Relaxed structures: NbRu2Pt

In NbRu2Pt, a fraction x of the Nb atoms was replaced by Ta. Every composition used one cell of 12 atoms with 3 of these sites, and the atoms and the lattice relaxed.

NbRu2Pt (C2/m), relaxed in r2SCAN (our DFT code):
{"group": "C2/m", "cell": {"a": 5.546, "b": 5.547, "c": 3.839, "beta": 90.05}, "sites": [["Nb", "2a", 0, 0, 0], ["Pt", "2b", 0, 0.5, 0], ["Ru", "4f", 0.25, 0.25, 0.5]]}

NbRu2Pt (C2/m), relaxed in PBEsol (our DFT code):
{"group": "C2/m", "cell": {"a": 5.515, "b": 5.516, "c": 3.82, "beta": 90.05}, "sites": [["Nb", "2a", 0, 0, 0], ["Pt", "2b", 0, 0.5, 0], ["Ru", "4f", 0.25, 0.25, 0.5]]}

NbRu2Pt (C2/m), relaxed in vdW-DF3-opt1 (Quantum ESPRESSO):
{"group": "C2/m", "cell": {"a": 5.534, "b": 5.534, "c": 3.832, "beta": 90.05}, "sites": [["Nb", "2a", 0, 0, 0], ["Pt", "2b", 0, 0.5, 0], ["Ru", "4f", 0.25, 0.25, 0.5]]}

NbRu2Pt (C2/m), relaxed in r2SCAN+SOC (our DFT code):
{"group": "C2/m", "cell": {"a": 5.544, "b": 5.544, "c": 3.84, "beta": 90.05}, "sites": [["Nb", "2a", 0, 0, 0], ["Pt", "2b", 0, 0.5, 0], ["Ru", "4f", 0.25, 0.25, 0.5]]}

NbRu2Pt (C2/m), relaxed in HSE03 (our DFT code):
{"group": "C2/m", "cell": {"a": 5.522, "b": 5.522, "c": 3.819, "beta": 90.04}, "sites": [["Nb", "2a", 0, 0, 0], ["Pt", "2b", 0, 0.5, 0], ["Ru", "4f", 0.25, 0.25, 0.5]]}

NbRu2Pt (C2/m), relaxed in HSE06 (our DFT code):
{"group": "C2/m", "cell": {"a": 5.518, "b": 5.518, "c": 3.817, "beta": 90.04}, "sites": [["Nb", "2a", 0, 0, 0], ["Pt", "2b", 0, 0.5, 0], ["Ru", "4f", 0.25, 0.25, 0.5]]}

NbRu2Pt (C2/m), relaxed in WC (SIESTA):
{"group": "C2/m", "cell": {"a": 5.533, "b": 5.535, "c": 3.832, "beta": 90.03}, "sites": [["Nb", "2a", 0, 0, 0], ["Pt", "2b", 0, 0.5, 0], ["Ru", "4f", 0.25, 0.25, 0.5]]}

TaNb2Ru6Pt3 (C2/m), relaxed in PBEsol (our DFT code):
{"group": "C2/m", "cell": {"a": 9.423, "b": 5.515, "c": 6.712, "beta": 91.06}, "sites": [["Nb", "4i", 0.1666, 0.5, 0.6661], ["Pt", "2b", 0, 0.5, 0], ["Pt", "4i", 0.1665, 0, 0.667], ["Ru", "4e", 0.25, 0.25, 0], ["Ru", "8j", 0.0835, 0.25, 0.3334], ["Ta", "2a", 0, 0, 0]]}

TaNb2Ru6Pt3 (C2/m), relaxed in vdW-DF3-opt1 (Quantum ESPRESSO):
{"group": "C2/m", "cell": {"a": 9.451, "b": 5.534, "c": 6.733, "beta": 91.09}, "sites": [["Nb", "4i", 0.1666, 0.5, 0.666], ["Pt", "2b", 0, 0.5, 0], ["Pt", "4i", 0.1665, 0, 0.667], ["Ru", "4e", 0.25, 0.25, 0], ["Ru", "8j", 0.0835, 0.25, 0.3334], ["Ta", "2a", 0, 0, 0]]}

TaNb2Ru6Pt3 (C2/m), relaxed in r2SCAN+SOC (our DFT code):
{"group": "C2/m", "cell": {"a": 9.469, "b": 5.542, "c": 6.745, "beta": 91.05}, "sites": [["Nb", "4i", 0.1667, 0.5, 0.666], ["Pt", "2b", 0, 0.5, 0], ["Pt", "4i", 0.1663, 0, 0.6672], ["Ru", "4e", 0.25, 0.25, 0], ["Ru", "8j", 0.0836, 0.2498, 0.3332], ["Ta", "2a", 0, 0, 0]]}

TaNb2Ru6Pt3 (C2/m), relaxed in HSE03 (our DFT code):
{"group": "C2/m", "cell": {"a": 9.427, "b": 5.523, "c": 6.718, "beta": 91.15}, "sites": [["Nb", "4i", 0.1667, 0.5, 0.6661], ["Pt", "2b", 0, 0.5, 0], ["Pt", "4i", 0.1664, 0, 0.667], ["Ru", "4e", 0.25, 0.25, 0], ["Ru", "8j", 0.0835, 0.2502, 0.3336], ["Ta", "2a", 0, 0, 0]]}

TaNb2Ru6Pt3 (C2/m), relaxed in HSE06 (our DFT code):
{"group": "C2/m", "cell": {"a": 9.42, "b": 5.519, "c": 6.713, "beta": 91.16}, "sites": [["Nb", "4i", 0.1667, 0.5, 0.6661], ["Pt", "2b", 0, 0.5, 0], ["Pt", "4i", 0.1664, 0, 0.667], ["Ru", "4e", 0.25, 0.25, 0], ["Ru", "8j", 0.0835, 0.2502, 0.3336], ["Ta", "2a", 0, 0, 0]]}

TaNb2Ru6Pt3 (C2/m), relaxed in WC (SIESTA):
{"group": "C2/m", "cell": {"a": 9.451, "b": 5.534, "c": 6.732, "beta": 91.09}, "sites": [["Nb", "4i", 0.1666, 0.5, 0.6661], ["Pt", "2b", 0, 0.5, 0], ["Pt", "4i", 0.1665, 0, 0.667], ["Ru", "4e", 0.25, 0.25, 0], ["Ru", "8j", 0.0835, 0.2499, 0.3333], ["Ta", "2a", 0, 0, 0]]}

Ta2NbRu6Pt3 (C2/m), relaxed in PBEsol (our DFT code):
{"group": "C2/m", "cell": {"a": 9.426, "b": 5.515, "c": 6.712, "beta": 91.02}, "sites": [["Nb", "2a", 0, 0, 0], ["Pt", "2b", 0, 0.5, 0], ["Pt", "4i", 0.1669, 0, 0.6664], ["Ru", "4e", 0.25, 0.25, 0], ["Ru", "8j", 0.0832, 0.2501, 0.3333], ["Ta", "4i", 0.1668, 0.5, 0.6672]]}

Ta2NbRu6Pt3 (C2/m), relaxed in r2SCAN+SOC (our DFT code):
{"group": "C2/m", "cell": {"a": 9.47, "b": 5.54, "c": 6.744, "beta": 91.01}, "sites": [["Nb", "2a", 0, 0, 0], ["Pt", "2b", 0, 0.5, 0], ["Pt", "4i", 0.167, 0, 0.6661], ["Ru", "4e", 0.25, 0.25, 0], ["Ru", "8j", 0.0831, 0.2502, 0.3335], ["Ta", "4i", 0.1667, 0.5, 0.6673]]}

TaRu2Pt (C2/m), relaxed in r2SCAN (our DFT code):
{"group": "C2/m", "cell": {"a": 5.538, "b": 5.54, "c": 3.845, "beta": 90.04}, "sites": [["Pt", "2b", 0, 0.5, 0], ["Ru", "4f", 0.25, 0.25, 0.5], ["Ta", "2a", 0, 0, 0]]}

TaRu2Pt (C2/m), relaxed in PBEsol (our DFT code):
{"group": "C2/m", "cell": {"a": 5.513, "b": 5.514, "c": 3.827, "beta": 90.05}, "sites": [["Pt", "2b", 0, 0.5, 0], ["Ru", "4f", 0.25, 0.25, 0.5], ["Ta", "2a", 0, 0, 0]]}

TaRu2Pt (C2/m), relaxed in r2SCAN+SOC (our DFT code):
{"group": "C2/m", "cell": {"a": 5.536, "b": 5.537, "c": 3.845, "beta": 90.04}, "sites": [["Pt", "2b", 0, 0.5, 0], ["Ru", "4f", 0.25, 0.25, 0.5], ["Ta", "2a", 0, 0, 0]]}

TaRu2Pt (C2/m), relaxed in HSE03 (our DFT code):
{"group": "C2/m", "cell": {"a": 5.525, "b": 5.525, "c": 3.826, "beta": 90.04}, "sites": [["Pt", "2b", 0, 0.5, 0], ["Ru", "4f", 0.25, 0.25, 0.5], ["Ta", "2a", 0, 0, 0]]}

TaRu2Pt (C2/m), relaxed in WC (SIESTA):
{"group": "C2/m", "cell": {"a": 5.53, "b": 5.533, "c": 3.834, "beta": 90.03}, "sites": [["Pt", "2b", 0, 0.5, 0], ["Ru", "4f", 0.25, 0.25, 0.5], ["Ta", "2a", 0, 0, 0]]}
